Relaxed structures: Al4Sb3As

One point defect at a time was put into Al4Sb3As: Sb-on-As antisite; As interstitial; O interstitial. The perfect cell has 32 atoms. Its lattice was held, and the atoms relaxed.

A neutral Sb-on-As antisite in Al4Sb3As (P-43m), 32-atom cell, relaxed in PBEsol (VASP):
{"group": "I-43m", "cell": {"a": 12.094}, "sites": [["Al", "8c", 0.1275, 0.1275, 0.1275], ["Al", "24g", 0.1189, 0.1189, 0.6198], ["As", "6b", 0, 0, 0.5], ["Sb", "2a", 0, 0, 0], ["Sb", "24g", 0.0006, 0.2523, 0.7477]]}

A neutral As interstitial in Al4Sb3As (P-43m), 32-atom cell, spin-polarized, relaxed in PBEsol (VASP):
{"group": "Fmm2", "cell": {"a": 17.104, "b": 17.104, "c": 12.094}, "sites": [["Al", "8c", 0, 0.114, 0.3762], ["Al", "8c", 0, 0.1379, 0.8601], ["Al", "8d", 0.1208, 0, 0.1235], ["Al", "8d", 0.1216, 0, 0.6169], ["Al", "16e", 0.1296, 0.2484, 0.1164], ["Al", "16e", 0.2486, 0.1313, 0.882], ["As", "4a", 0, 0, 0.5011], ["As", "8b", 0.25, 0.25, 0.0005], ["As", "8c", 0, 0.0723, 0.0383], ["Sb", "8c", 0, 0.2404, 0.4958], ["Sb", "8d", 0.2475, 0, 0.9979], ["Sb", "16e", 0.1276, 0.1259, 0.2527], ["Sb", "16e", 0.1285, 0.1262, 0.7439]]}

A neutral O interstitial in Al4Sb3As (P-43m), 32-atom cell, relaxed in PBEsol (VASP):
33
Lattice="6.0471 -6.0471 -6.0471 -6.0471 6.0471 -6.0471 6.0471 6.0471 -6.0471" pbc="T T T"
As 4.604 4.569 -16.608
Al 6.061 3.131 -15.133
Sb 1.617 4.565 -13.584
O 5.241 6.291 -13.369
Al 0.019 6.034 -12.066
Al 3.156 3.091 -11.988
Al 6.13 5.774 -12.001
Al 0.03 12.018 -12.029
Sb 7.522 1.531 -10.696
Sb 1.555 1.515 -10.554
As -1.452 4.621 -10.631
As 4.619 -1.443 -10.531
As 4.601 4.503 -10.502
Sb 1.562 7.571 -10.547
Al 9.069 -0.029 -9.25
Al 0.024 3.22 -9.207
Al 6.08 -2.923 -9.11
Al 3.143 -0.025 -9.08
Al 6.064 3.071 -9.101
Al 3.165 6.008 -9.109
Sb -1.802 1.862 -7.863
Sb -4.435 4.543 -7.566
Sb -1.511 7.594 -7.603
Sb 1.716 -1.612 -7.534
Sb 4.598 1.553 -7.535
Sb 1.59 4.561 -7.547
Al -0.073 5.998 -6.069
Al 3.242 -3.029 -5.968
Al 3.15 3.111 -5.959
Al -2.922 3.169 -5.857
Sb 1.498 1.538 -4.597
Al 3.097 -0.006 -3.141
Sb -1.374 1.492 -1.515
